Relaxed structures from a DFT study of Sb on Ti's site in TiO2 (I41/amd)

They can include metastable forms and reference structures, such as a clean host or a free molecule. Learned potentials proposed many of the starting structures, and made any amorphous part.

A periodic cell (O48SbTi23, charge +1), relaxed in r2SCAN:
72
Lattice="0 0 9.58 -7.5551 7.5551 0 -9.4438 -1.8888 4.79" pbc="T T T"
Ti -3.807 2.838 1.169
Ti -7.55 6.579 1.224
O -5.667 2.836 1.594
O -9.445 6.612 1.615
O -7.554 2.834 3.179
O -3.779 2.833 3.175
O -11.332 6.607 3.187
O -7.555 6.616 3.191
Ti -9.457 2.889 3.544
Ti -5.66 -0.951 3.593
Ti -5.679 2.838 3.594
Ti -9.449 6.621 3.593
O -9.441 0.947 4.021
O -5.666 0.945 3.995
O -1.901 0.945 4.005
O -13.215 4.721 3.997
O -9.441 4.723 4.008
O -5.668 4.722 3.998
O -9.447 -0.963 5.577
O -5.664 -0.946 5.575
O -13.23 2.835 5.575
O -9.444 2.847 5.578
O -5.667 2.834 5.571
O -9.441 6.61 5.59
Sb -9.44 0.941 5.988
Ti -5.635 0.939 5.964
Ti -1.888 0.946 5.989
Ti -13.22 4.722 5.987
Ti -9.447 4.75 6.014
Ti -5.671 4.716 5.988
O -11.346 0.947 6.398
O -7.536 0.943 6.398
O -3.775 0.948 6.388
O -15.108 4.721 6.4
O -11.333 4.733 6.4
O -7.553 4.732 6.404
O -9.443 0.939 7.955
O -5.666 0.942 7.968
O -1.89 0.936 7.969
O -13.221 4.713 7.978
O -9.443 4.705 7.981
O -5.666 4.713 7.978
Ti -11.391 0.948 8.426
Ti -7.505 0.936 8.431
Ti -3.769 0.937 8.386
Ti -15.102 4.716 8.383
Ti -11.34 4.725 8.385
Ti -7.55 4.709 8.379
O -7.532 -0.949 8.796
O -11.339 2.836 8.796
O -7.536 2.835 8.795
O -3.764 2.833 8.784
O -11.321 6.61 8.787
O -7.552 6.61 8.795
O -11.337 0.945 10.376
O -7.568 0.943 10.376
O -3.789 0.943 10.362
O -15.114 4.718 10.375
O -11.341 4.727 10.375
O -7.565 4.721 10.378
Ti -7.53 -0.968 10.779
Ti -7.556 2.833 10.779
Ti -11.354 2.854 10.774
Ti -11.327 6.616 10.778
O -9.441 -0.94 11.18
O -5.661 -0.935 11.181
O -13.225 2.838 11.179
O -9.448 2.844 11.179
O -7.55 -0.962 12.761
O -11.337 2.838 12.759
Ti -9.437 -1.002 13.126
Ti -13.228 2.841 13.171

A periodic cell (O48SbTi23, charge -1), relaxed in r2SCAN:
72
Lattice="0 0 9.58 -7.5551 7.5551 0 -9.4438 -1.8888 4.79" pbc="T T T"
Ti -7.545 6.557 1.146
Ti -3.819 2.831 1.232
O -5.685 2.818 1.622
O -9.435 6.598 1.584
O -7.582 2.864 3.173
O -11.335 6.648 3.176
O -7.544 6.654 3.17
O -3.847 2.816 3.259
Ti -9.454 2.858 3.536
Ti -5.655 -0.949 3.594
Ti -5.691 2.807 3.618
Ti -9.423 6.623 3.559
O -9.442 0.935 3.838
O -9.466 4.781 3.926
O -5.731 0.925 4.015
O -1.912 0.959 4.003
O -13.214 4.711 3.999
O -5.698 4.715 4.001
O -9.451 -1.05 5.468
O -9.432 2.925 5.471
O -5.635 -0.959 5.583
O -13.254 2.827 5.585
O -5.684 2.815 5.596
O -9.454 6.621 5.56
Sb -9.444 0.938 5.988
Ti -5.622 0.926 6.03
Ti -1.876 0.944 5.98
Ti -13.223 4.712 5.983
Ti -5.669 4.709 5.986
Ti -9.453 4.756 5.951
O -3.755 0.948 6.409
O -15.107 4.709 6.386
O -11.334 4.722 6.388
O -7.56 4.729 6.379
O -7.456 0.889 6.504
O -11.433 0.973 6.502
O -5.599 0.948 8.042
O -1.868 0.888 7.958
O -13.221 4.705 7.967
O -9.453 4.652 7.959
O -5.662 4.666 7.968
O -9.443 0.935 8.136
Ti -11.366 0.948 8.437
Ti -7.528 0.918 8.439
Ti -3.753 0.944 8.407
Ti -15.114 4.701 8.378
Ti -11.329 4.719 8.378
Ti -7.566 4.685 8.352
O -7.547 6.534 8.722
O -7.497 -0.971 8.803
O -11.379 2.843 8.804
O -7.52 2.804 8.797
O -3.714 2.832 8.807
O -11.298 6.598 8.79
O -11.365 0.948 10.428
O -7.527 0.92 10.432
O -3.776 0.939 10.384
O -15.102 4.697 10.37
O -11.348 4.727 10.372
O -7.55 4.688 10.352
Ti -7.536 -0.973 10.777
Ti -11.351 2.84 10.777
Ti -7.567 2.813 10.775
Ti -11.329 6.604 10.778
O -9.43 -0.974 11.116
O -9.457 2.851 11.119
O -5.651 -0.963 11.182
O -13.238 2.837 11.18
O -11.351 2.861 12.749
O -7.539 -1.011 12.75
Ti -9.435 -0.977 13.114
Ti -13.229 2.816 13.175

A periodic cell (O96SbTi47, charge +1), relaxed in r2SCAN:
144
Lattice="0 -7.5551 9.58 0 7.5551 9.58 -11.3326 -7.5551 0" pbc="T T T"
O -3.777 -2.831 0.791
Ti -7.518 -4.723 1.176
O -5.659 -4.72 1.602
O -1.888 -0.95 1.607
O -7.553 -4.722 3.177
O -3.774 -4.723 3.184
O -3.777 -0.943 3.184
O 0.001 -0.94 3.187
Ti -9.436 -8.498 3.591
Ti -5.651 -4.723 3.598
Ti -5.665 -0.945 3.591
Ti -1.895 -0.946 3.592
Ti -9.389 -4.723 3.652
O -9.433 -6.609 4.007
O -5.665 -6.61 3.996
O -5.665 -2.835 3.997
O -1.892 -2.835 3.995
O -1.895 0.943 4.008
O -9.444 -8.503 5.579
O -9.448 -4.721 5.597
O -5.673 -4.722 5.579
O -1.894 -4.725 5.576
O -1.892 -0.953 5.581
O -5.668 -0.945 5.579
O -1.889 2.831 5.599
Ti -9.427 -10.39 5.978
Ti -9.443 -6.626 5.997
Ti -5.672 -6.613 5.984
Ti -9.443 -2.815 5.995
Ti -5.672 -2.832 5.984
Ti -1.905 -2.841 5.978
Ti -5.66 0.943 5.985
Ti -1.889 0.926 5.995
O -7.558 -6.613 6.396
O -3.784 -6.609 6.39
O -7.558 -2.831 6.395
O -3.783 -2.835 6.392
O 0 -2.835 6.375
O -3.774 0.943 6.396
O 0 0.939 6.394
O 0 4.728 6.394
O -9.443 -10.384 7.962
O -9.445 -6.619 7.978
O -5.665 -6.613 7.974
O -1.888 -6.618 7.963
O -9.445 -2.829 7.978
O -5.666 -2.835 7.975
O -1.888 -2.83 7.966
O -5.666 0.943 7.975
O -1.887 0.938 7.978
O -1.887 4.725 7.978
Ti -0.002 -2.781 8.318
Ti -7.552 -10.385 8.378
Ti -7.551 -6.614 8.384
Ti -3.78 -6.616 8.379
Ti -7.553 -2.836 8.385
Ti -3.782 -2.826 8.381
Ti -7.55 0.937 8.381
Ti -3.78 0.946 8.385
Ti 0 0.953 8.373
Ti 0.001 4.711 8.373
O -11.331 -8.502 8.794
O -7.553 -8.501 8.786
O -3.775 -8.499 8.787
O -11.331 -4.723 8.788
O -7.556 -4.725 8.787
O -3.773 -4.721 8.785
O 0.001 -4.722 8.795
O -7.553 -0.947 8.786
O -3.776 -0.943 8.787
O -3.774 2.834 8.788
O 0.001 6.611 8.794
O -7.548 -10.39 10.365
O -7.556 -6.614 10.37
O -3.786 -6.61 10.366
O 0 -6.633 10.354
O -7.556 -2.836 10.371
O -3.786 -2.834 10.368
O 0.001 -2.813 10.355
O -7.546 0.944 10.367
O -3.777 0.946 10.371
O 0 0.946 10.368
O 0 4.718 10.368
Ti -11.331 -8.469 10.799
Ti -7.551 -8.502 10.775
Ti -3.779 -8.498 10.775
Ti -7.564 -4.726 10.771
Ti -3.814 -4.722 10.755
Sb 0.001 -4.724 10.779
Ti -11.331 -0.977 10.798
Ti -7.551 -0.947 10.774
Ti -3.778 -0.943 10.775
Ti -3.767 2.835 10.771
Ti 0.001 2.832 10.783
O -9.42 -12.277 11.196
O -9.442 -8.494 11.186
O -5.665 -8.499 11.182
O -9.446 -4.722 11.184
O -5.672 -4.723 11.183
O -1.91 -4.723 11.198
O -9.443 -0.95 11.185
O -5.665 -0.945 11.181
O -1.887 -0.939 11.185
O -1.885 2.833 11.183
O -11.331 -8.506 12.767
O -7.552 -8.503 12.764
O -7.557 -4.723 12.764
O -3.778 -4.722 12.758
O 0.001 -4.723 12.761
O -7.553 -0.944 12.764
O -3.778 -0.948 12.764
O 0.001 2.831 12.766
Ti -9.435 -8.499 13.172
Ti -9.444 -4.719 13.171
Ti -5.682 -4.722 13.179
Ti -1.945 -4.723 13.232
Ti -5.665 -0.945 13.171
Ti -1.895 -0.948 13.171
Ti -1.887 2.829 13.171
O -9.433 -10.388 13.588
O -9.436 -6.61 13.575
O -5.663 -6.609 13.577
O -9.437 -2.83 13.573
O -5.664 -2.835 13.577
O -1.894 -2.837 13.588
O -1.891 0.94 13.574
O -9.443 -8.491 15.161
O -9.441 -4.72 15.157
O -5.662 -4.722 15.16
O -5.667 -0.945 15.158
O -1.892 -0.942 15.16
Ti -9.427 -6.603 15.558
Ti -5.66 -2.832 15.565
Ti -1.89 -2.82 15.577
Ti -1.905 0.945 15.558
O -7.549 -6.607 15.972
O -7.549 -2.834 15.97
O -3.774 -2.83 15.976
O 0 0.948 15.956
O -9.444 -6.617 17.546
O -5.666 -2.834 17.554
Ti -11.331 -6.664 17.9
Ti -3.781 -2.831 17.964
O -7.557 -4.723 18.364

A periodic cell (O96SbTi47, charge -1), relaxed in r2SCAN:
144
Lattice="0 -7.5551 9.58 0 7.5551 9.58 -11.3326 -7.5551 0" pbc="T T T"
O -3.777 -2.833 0.794
Ti -7.518 -4.723 1.179
O -5.662 -4.723 1.602
O -1.892 -0.957 1.607
O -7.555 -4.723 3.183
O -3.777 -4.723 3.186
O -3.78 -0.943 3.187
O -0.001 -0.944 3.189
Ti -9.432 -8.498 3.595
Ti -5.647 -4.724 3.603
Ti -5.663 -0.946 3.593
Ti -1.894 -0.95 3.595
Ti -9.386 -4.721 3.66
O -9.441 -6.613 4.01
O -5.669 -6.612 3.998
O -5.67 -2.834 3.997
O -1.895 -2.836 3.996
O -1.899 0.938 4.01
O -9.443 -8.505 5.589
O -9.445 -4.722 5.6
O -5.671 -4.724 5.58
O -1.892 -4.726 5.58
O -1.886 -0.954 5.588
O -5.663 -0.945 5.582
O -1.88 2.831 5.6
Ti -9.43 -10.39 5.983
Ti -9.446 -6.628 5.999
Ti -5.677 -6.614 5.986
Ti -9.445 -2.813 5.996
Ti -5.677 -2.832 5.984
Ti -1.914 -2.843 5.981
Ti -5.663 0.941 5.985
Ti -1.896 0.922 5.996
O -7.558 -6.616 6.397
O -3.785 -6.609 6.391
O -7.558 -2.833 6.395
O -3.786 -2.839 6.39
O -0.001 -2.843 6.381
O -3.775 0.942 6.396
O -0.001 0.938 6.399
O 0.001 4.725 6.4
O -9.44 -10.381 7.969
O -9.445 -6.616 7.983
O -5.668 -6.609 7.977
O -1.894 -6.618 7.969
O -9.445 -2.828 7.982
O -5.668 -2.836 7.977
O -1.895 -2.827 7.967
O -5.666 0.948 7.977
O -1.889 0.94 7.982
O -1.889 4.727 7.984
Ti -11.33 -10.335 8.319
Ti -7.547 -10.384 8.382
Ti -11.33 -6.6 8.371
Ti -7.547 -6.614 8.386
Ti -3.779 -6.615 8.382
Ti -11.328 -2.845 8.372
Ti -7.548 -2.837 8.386
Ti -3.78 -2.825 8.383
Ti -7.547 0.935 8.382
Ti -3.778 0.948 8.386
O -7.556 -8.501 8.787
O -3.785 -8.499 8.787
O -7.564 -4.724 8.789
O -3.781 -4.721 8.789
O -0.002 -4.722 8.798
O -7.556 -0.947 8.787
O -3.785 -0.942 8.787
O -0.004 -0.945 8.794
O -3.776 2.835 8.79
O -0.004 2.833 8.789
O -0.003 6.611 8.795
O -11.331 -14.189 10.364
O -11.33 -10.366 10.362
O -7.543 -10.389 10.37
O -11.329 -6.607 10.373
O -7.549 -6.613 10.373
O -3.783 -6.612 10.37
O -11.328 -2.838 10.374
O -7.549 -2.836 10.373
O -3.784 -2.832 10.369
O -7.543 0.942 10.37
O -3.777 0.945 10.373
Ti -7.556 -8.502 10.777
Ti -3.786 -8.498 10.777
Ti -7.57 -4.726 10.773
Ti -3.82 -4.723 10.759
Sb -0.003 -4.722 10.776
Ti -7.556 -0.948 10.777
Ti -3.785 -0.942 10.777
Ti -0.004 -0.909 10.802
Ti -3.771 2.836 10.773
Ti -0.004 2.833 10.789
Ti -0.006 6.574 10.803
O -9.424 -12.278 11.195
O -9.442 -8.491 11.187
O -5.667 -8.501 11.184
O -9.445 -4.723 11.184
O -5.671 -4.724 11.182
O -1.91 -4.723 11.196
O -9.442 -0.954 11.188
O -5.667 -0.945 11.184
O -1.89 -0.936 11.187
O -1.887 2.831 11.184
O -7.554 -8.501 12.767
O -7.556 -4.722 12.766
O -3.779 -4.723 12.763
O -0.001 -4.722 12.758
O -7.554 -0.945 12.767
O -3.78 -0.945 12.767
O -0.001 -0.946 12.768
O -0.001 2.833 12.767
Ti -9.432 -8.496 13.175
Ti -9.441 -4.719 13.176
Ti -5.68 -4.723 13.184
Ti -1.943 -4.724 13.239
Ti -5.663 -0.946 13.173
Ti -1.894 -0.948 13.175
Ti -1.885 2.829 13.177
O -9.441 -10.383 13.59
O -9.445 -6.609 13.575
O -5.669 -6.611 13.577
O -9.446 -2.831 13.576
O -5.669 -2.835 13.578
O -1.9 -2.833 13.591
O -1.894 0.941 13.577
O -9.441 -8.492 15.168
O -9.435 -4.72 15.159
O -5.656 -4.723 15.159
O -5.664 -0.946 15.163
O -1.883 -0.942 15.169
Ti -9.427 -6.602 15.562
Ti -5.663 -2.832 15.566
Ti -1.895 -2.818 15.58
Ti -1.911 0.944 15.563
O -11.331 -6.603 15.962
O -7.547 -6.606 15.97
O -7.548 -2.839 15.971
O -3.775 -2.833 15.977
O -9.44 -6.617 17.548
O -5.666 -2.837 17.558
Ti -11.329 -6.664 17.9
Ti -3.779 -2.831 17.967
O -7.561 -4.724 18.369

A periodic cell (O48SbTi23, charge +1), relaxed in HSE06:
72
Lattice="0 0 9.58 -7.5551 7.5551 0 -9.4438 -1.8888 4.79" pbc="T T T"
Ti -3.814 2.838 1.171
Ti -7.55 6.574 1.224
O -5.669 2.838 1.61
O -9.446 6.611 1.623
O -7.553 2.836 3.166
O -3.779 2.832 3.169
O -11.332 6.606 3.175
O -7.556 6.61 3.177
Ti -9.456 2.897 3.538
Ti -5.661 -0.952 3.593
Ti -5.682 2.839 3.598
Ti -9.451 6.625 3.588
O -9.441 0.945 4.016
O -5.662 0.945 4.007
O -1.901 0.944 4.017
O -13.215 4.721 4.009
O -9.443 4.723 4.015
O -5.665 4.722 4.01
O -9.447 -0.971 5.565
O -5.663 -0.947 5.564
O -13.234 2.836 5.564
O -5.665 2.834 5.562
O -9.446 2.859 5.565
O -9.444 6.613 5.574
Sb -9.443 0.943 5.989
Ti -5.63 0.938 5.963
Ti -1.889 0.944 5.99
Ti -13.22 4.721 5.987
Ti -5.67 4.716 5.987
Ti -9.448 4.758 6.014
O -11.359 0.948 6.411
O -7.528 0.945 6.409
O -3.775 0.947 6.4
O -15.108 4.718 6.412
O -11.334 4.736 6.411
O -7.553 4.734 6.413
O -9.442 0.941 7.962
O -5.663 0.939 7.958
O -1.889 0.933 7.958
O -13.22 4.714 7.966
O -9.442 4.71 7.966
O -5.665 4.714 7.966
Ti -7.494 0.935 8.434
Ti -3.765 0.936 8.388
Ti -11.397 0.95 8.434
Ti -15.102 4.716 8.382
Ti -11.341 4.726 8.383
Ti -7.549 4.705 8.377
O -7.531 -0.95 8.807
O -11.341 2.836 8.808
O -7.535 2.833 8.806
O -3.769 2.832 8.799
O -11.322 6.61 8.799
O -7.549 6.607 8.804
O -11.341 0.946 10.366
O -7.562 0.943 10.364
O -3.791 0.943 10.352
O -15.114 4.718 10.363
O -11.342 4.727 10.362
O -7.562 4.721 10.364
Ti -7.529 -0.971 10.778
Ti -7.553 2.833 10.778
Ti -11.356 2.857 10.775
Ti -11.326 6.616 10.778
O -9.442 -0.944 11.192
O -5.662 -0.938 11.192
O -13.226 2.84 11.193
O -9.447 2.847 11.189
O -7.549 -0.965 12.748
O -11.336 2.84 12.748
Ti -9.435 -1.011 13.121
Ti -13.228 2.841 13.172

A periodic cell (O48SbTi23, charge -1), relaxed in HSE06:
72
Lattice="0 0 9.58 -7.5551 7.5551 0 -9.4438 -1.8888 4.79" pbc="T T T"
Ti -7.544 6.543 1.142
Ti -3.831 2.833 1.239
O -5.689 2.821 1.638
O -9.436 6.594 1.591
O -7.583 2.858 3.16
O -11.338 6.643 3.165
O -7.544 6.647 3.151
O -3.863 2.817 3.26
Ti -9.454 2.855 3.527
Ti -5.656 -0.948 3.595
Ti -5.693 2.808 3.626
Ti -9.426 6.626 3.551
O -9.44 0.932 3.79
O -9.458 4.797 3.923
O -5.719 0.924 4.032
O -1.912 0.962 4.018
O -13.216 4.712 4.012
O -5.698 4.717 4.014
O -9.452 -1.096 5.429
O -9.441 2.969 5.431
O -9.452 6.625 5.543
O -5.638 -0.96 5.574
O -13.259 2.83 5.574
O -5.675 2.817 5.59
Ti -9.455 4.767 5.942
Sb -9.444 0.936 5.988
Ti -5.609 0.925 6.037
Ti -1.873 0.944 5.982
Ti -13.222 4.712 5.984
Ti -5.667 4.709 5.985
O -3.75 0.943 6.425
O -15.107 4.705 6.395
O -11.337 4.731 6.396
O -7.56 4.729 6.382
O -7.412 0.897 6.542
O -11.478 0.977 6.541
O -1.865 0.889 7.946
O -9.456 4.659 7.94
O -5.58 0.939 8.044
O -13.222 4.707 7.956
O -5.662 4.663 7.955
O -9.441 0.932 8.184
Ti -7.567 4.685 8.342
Ti -11.364 0.949 8.445
Ti -7.53 0.919 8.447
Ti -3.751 0.945 8.416
Ti -15.115 4.703 8.376
Ti -11.329 4.721 8.376
O -7.541 6.514 8.72
O -7.5 -0.974 8.816
O -11.375 2.845 8.817
O -7.519 2.8 8.811
O -3.721 2.834 8.824
O -11.293 6.597 8.804
O -7.554 4.683 10.336
O -11.372 0.95 10.424
O -7.522 0.919 10.427
O -3.778 0.939 10.38
O -15.102 4.696 10.357
O -11.35 4.728 10.358
Ti -7.534 -0.975 10.778
Ti -11.352 2.842 10.778
Ti -7.567 2.811 10.775
Ti -11.33 6.602 10.779
O -9.429 -0.983 11.122
O -9.458 2.859 11.125
O -5.65 -0.962 11.194
O -13.238 2.841 11.193
O -7.537 -1.007 12.737
O -11.353 2.862 12.738
Ti -9.435 -0.978 13.105
Ti -13.232 2.817 13.177

A periodic cell (O48SbTi23, net moment 1 μB), relaxed in HSE06:
72
Lattice="0 0 9.58 -7.5551 7.5551 0 -9.4438 -1.8888 4.79" pbc="T T T"
Ti -3.821 2.837 1.166
Ti -7.559 6.573 1.223
O -5.661 2.831 1.609
O -9.437 6.603 1.622
O -7.545 2.835 3.17
O -3.774 2.83 3.17
O -11.325 6.605 3.177
O -7.553 6.608 3.179
Ti -9.452 2.892 3.536
Ti -5.662 -0.958 3.591
Ti -5.678 2.837 3.598
Ti -9.449 6.621 3.586
O -5.66 0.946 4.006
O -1.9 0.939 4.014
O -9.442 0.951 4.019
O -13.218 4.725 4.007
O -9.44 4.721 4.014
O -5.665 4.718 4.007
O -9.445 -0.967 5.568
O -5.665 -0.945 5.565
O -13.232 2.84 5.567
O -5.664 2.831 5.564
O -9.448 2.86 5.569
O -9.443 6.609 5.575
Sb -9.446 0.946 5.989
Ti -5.629 0.944 5.962
Ti -1.891 0.949 5.993
Ti -13.225 4.722 5.986
Ti -5.67 4.724 5.991
Ti -9.448 4.763 6.018
O -11.358 0.949 6.406
O -7.535 0.945 6.406
O -3.781 0.947 6.397
O -15.107 4.719 6.41
O -11.34 4.738 6.409
O -7.56 4.732 6.412
O -9.449 0.941 7.958
O -5.673 0.948 7.96
O -1.894 0.943 7.96
O -13.225 4.716 7.967
O -9.452 4.719 7.968
O -5.67 4.723 7.968
Ti -11.392 0.95 8.437
Ti -7.488 0.936 8.437
Ti -3.759 0.933 8.388
Ti -15.095 4.717 8.384
Ti -11.332 4.726 8.385
Ti -7.538 4.707 8.377
O -7.539 -0.954 8.803
O -11.345 2.833 8.805
O -7.547 2.834 8.804
O -3.78 2.836 8.797
O -11.332 6.608 8.796
O -7.56 6.612 8.803
O -11.333 0.94 10.365
O -7.55 0.942 10.366
O -3.783 0.945 10.354
O -15.107 4.713 10.364
O -11.332 4.726 10.364
O -7.554 4.722 10.368
Ti -7.538 -0.964 10.779
Ti -7.561 2.835 10.777
Ti -11.36 2.859 10.778
Ti -11.339 6.614 10.778
O -9.442 -0.947 11.189
O -5.656 -0.947 11.192
O -13.227 2.832 11.191
O -9.439 2.833 11.19
O -7.546 -0.96 12.752
O -11.332 2.843 12.751
Ti -9.433 -1.011 13.117
Ti -13.222 2.835 13.17

A periodic cell (O48SbTi23, charge +1), relaxed in DD-RSH-CAM:
72
Lattice="0 0 9.58 -7.5551 7.5551 0 -9.4438 -1.8888 4.79" pbc="T T T"
Ti -3.814 2.838 1.172
Ti -7.55 6.574 1.224
O -5.668 2.837 1.62
O -9.446 6.609 1.632
O -7.553 2.839 3.158
O -3.778 2.833 3.159
O -11.333 6.607 3.165
O -7.556 6.608 3.167
Ti -9.455 2.896 3.541
Ti -5.661 -0.952 3.593
Ti -5.681 2.839 3.598
Ti -9.451 6.623 3.588
O -9.442 0.945 4.026
O -5.661 0.945 4.018
O -1.902 0.944 4.026
O -13.216 4.721 4.02
O -9.445 4.722 4.024
O -5.665 4.722 4.02
O -9.446 -0.968 5.559
O -5.662 -0.946 5.554
O -13.232 2.835 5.555
O -5.664 2.835 5.553
O -9.446 2.856 5.558
O -9.444 6.612 5.563
Sb -9.443 0.943 5.989
Ti -5.63 0.939 5.964
Ti -1.89 0.943 5.989
Ti -13.221 4.722 5.987
Ti -5.669 4.718 5.987
Ti -9.448 4.757 6.013
O -11.355 0.947 6.418
O -7.531 0.945 6.415
O -3.775 0.945 6.411
O -15.109 4.717 6.421
O -11.334 4.734 6.42
O -7.553 4.732 6.422
O -5.664 0.939 7.949
O -1.889 0.932 7.949
O -9.442 0.942 7.952
O -13.22 4.716 7.956
O -9.442 4.714 7.956
O -5.665 4.716 7.956
Ti -11.396 0.949 8.431
Ti -7.494 0.936 8.432
Ti -3.766 0.936 8.388
Ti -15.102 4.717 8.382
Ti -11.341 4.726 8.383
Ti -7.548 4.706 8.376
O -7.533 -0.948 8.816
O -11.343 2.835 8.817
O -7.536 2.833 8.816
O -3.773 2.832 8.809
O -11.325 6.609 8.809
O -7.55 6.609 8.814
O -3.789 0.943 10.343
O -11.343 0.945 10.355
O -7.556 0.944 10.352
O -15.111 4.719 10.352
O -11.341 4.726 10.352
O -7.559 4.721 10.354
Ti -7.531 -0.969 10.778
Ti -7.553 2.835 10.778
Ti -11.355 2.855 10.775
Ti -11.329 6.614 10.778
O -9.442 -0.948 11.203
O -5.664 -0.941 11.203
O -13.224 2.84 11.203
O -9.446 2.847 11.2
O -7.551 -0.964 12.739
O -11.335 2.842 12.739
Ti -9.436 -1.01 13.124
Ti -13.227 2.841 13.173

A periodic cell (O48SbTi23, charge -1), relaxed in DD-RSH-CAM:
72
Lattice="0 0 9.58 -7.5551 7.5551 0 -9.4438 -1.8888 4.79" pbc="T T T"
Ti -7.544 6.546 1.144
Ti -3.831 2.833 1.243
O -5.689 2.825 1.646
O -9.438 6.599 1.602
O -7.582 2.855 3.149
O -7.542 6.649 3.139
O -11.338 6.641 3.154
O -3.865 2.82 3.256
Ti -9.452 2.849 3.519
Ti -5.657 -0.948 3.596
Ti -5.687 2.808 3.627
Ti -9.426 6.622 3.552
O -9.442 0.934 3.788
O -9.453 4.8 3.927
O -5.717 0.923 4.044
O -1.915 0.961 4.03
O -13.217 4.712 4.021
O -5.701 4.717 4.025
O -9.443 -1.1 5.413
O -9.451 2.972 5.412
O -9.45 6.625 5.536
O -5.643 -0.96 5.564
O -13.251 2.83 5.564
O -5.673 2.818 5.58
Ti -9.455 4.767 5.938
Sb -9.442 0.933 5.987
Ti -5.612 0.924 6.036
Ti -1.878 0.942 5.984
Ti -13.222 4.713 5.984
Ti -5.667 4.71 5.986
O -3.753 0.937 6.434
O -15.105 4.7 6.406
O -11.337 4.731 6.405
O -7.559 4.721 6.393
O -7.408 0.906 6.559
O -11.481 0.97 6.56
O -1.862 0.895 7.938
O -13.222 4.708 7.947
O -9.456 4.658 7.925
O -5.661 4.664 7.945
O -5.576 0.935 8.038
O -9.444 0.933 8.185
Ti -7.566 4.688 8.342
Ti -3.754 0.943 8.417
Ti -15.116 4.703 8.376
Ti -11.328 4.72 8.375
Ti -11.359 0.945 8.453
Ti -7.537 0.921 8.45
O -7.543 6.51 8.725
O -7.505 -0.973 8.826
O -11.373 2.843 8.826
O -7.521 2.797 8.821
O -3.722 2.835 8.838
O -11.291 6.595 8.814
O -15.099 4.697 10.348
O -11.351 4.728 10.348
O -7.554 4.687 10.328
O -11.376 0.95 10.417
O -7.518 0.92 10.417
O -3.778 0.939 10.37
Ti -7.534 -0.974 10.777
Ti -11.354 2.843 10.777
Ti -7.565 2.815 10.774
Ti -11.331 6.602 10.777
O -9.43 -0.988 11.133
O -9.459 2.863 11.132
O -5.651 -0.964 11.203
O -13.237 2.842 11.203
O -7.537 -1.002 12.726
O -11.351 2.862 12.726
Ti -9.435 -0.97 13.102
Ti -13.23 2.817 13.176

A periodic cell (O48SbTi23, net moment 1 μB), relaxed in DD-RSH-CAM:
72
Lattice="0 0 9.58 -7.5551 7.5551 0 -9.4438 -1.8888 4.79" pbc="T T T"
Ti -3.821 2.836 1.167
Ti -7.559 6.573 1.223
O -5.66 2.832 1.62
O -9.437 6.603 1.631
O -7.545 2.837 3.162
O -3.773 2.831 3.161
O -11.325 6.605 3.168
O -7.553 6.606 3.169
Ti -9.451 2.892 3.538
Ti -5.662 -0.958 3.59
Ti -5.676 2.837 3.599
Ti -9.449 6.62 3.586
O -5.659 0.946 4.016
O -1.9 0.938 4.022
O -9.442 0.951 4.03
O -13.219 4.726 4.018
O -9.442 4.72 4.023
O -5.664 4.718 4.017
O -9.445 -0.963 5.562
O -5.665 -0.945 5.556
O -13.231 2.839 5.558
O -5.663 2.83 5.554
O -9.448 2.856 5.563
O -9.444 6.608 5.565
Sb -9.446 0.946 5.99
Ti -5.629 0.944 5.963
Ti -1.891 0.948 5.992
Ti -13.225 4.722 5.986
Ti -5.668 4.726 5.991
Ti -9.448 4.763 6.018
O -11.354 0.948 6.413
O -7.538 0.945 6.412
O -3.781 0.946 6.407
O -15.107 4.719 6.419
O -11.339 4.736 6.417
O -7.561 4.731 6.421
O -9.449 0.942 7.948
O -5.675 0.947 7.95
O -1.894 0.941 7.951
O -13.225 4.718 7.957
O -9.452 4.722 7.958
O -5.67 4.724 7.958
Ti -11.391 0.949 8.435
Ti -7.489 0.937 8.435
Ti -3.76 0.933 8.388
Ti -15.096 4.717 8.384
Ti -11.333 4.726 8.385
Ti -7.539 4.708 8.376
O -7.539 -0.952 8.812
O -11.345 2.831 8.812
O -7.546 2.834 8.813
O -3.782 2.836 8.807
O -11.333 6.608 8.806
O -7.559 6.614 8.813
O -3.783 0.945 10.345
O -11.336 0.938 10.354
O -7.547 0.943 10.354
O -15.105 4.713 10.353
O -11.333 4.725 10.352
O -7.554 4.723 10.357
Ti -7.539 -0.962 10.779
Ti -7.56 2.835 10.777
Ti -11.358 2.857 10.778
Ti -11.34 6.612 10.777
O -9.443 -0.951 11.2
O -5.656 -0.949 11.202
O -13.227 2.834 11.202
O -9.437 2.835 11.202
O -7.547 -0.96 12.743
O -11.331 2.844 12.743
Ti -9.434 -1.01 13.119
Ti -13.223 2.835 13.17
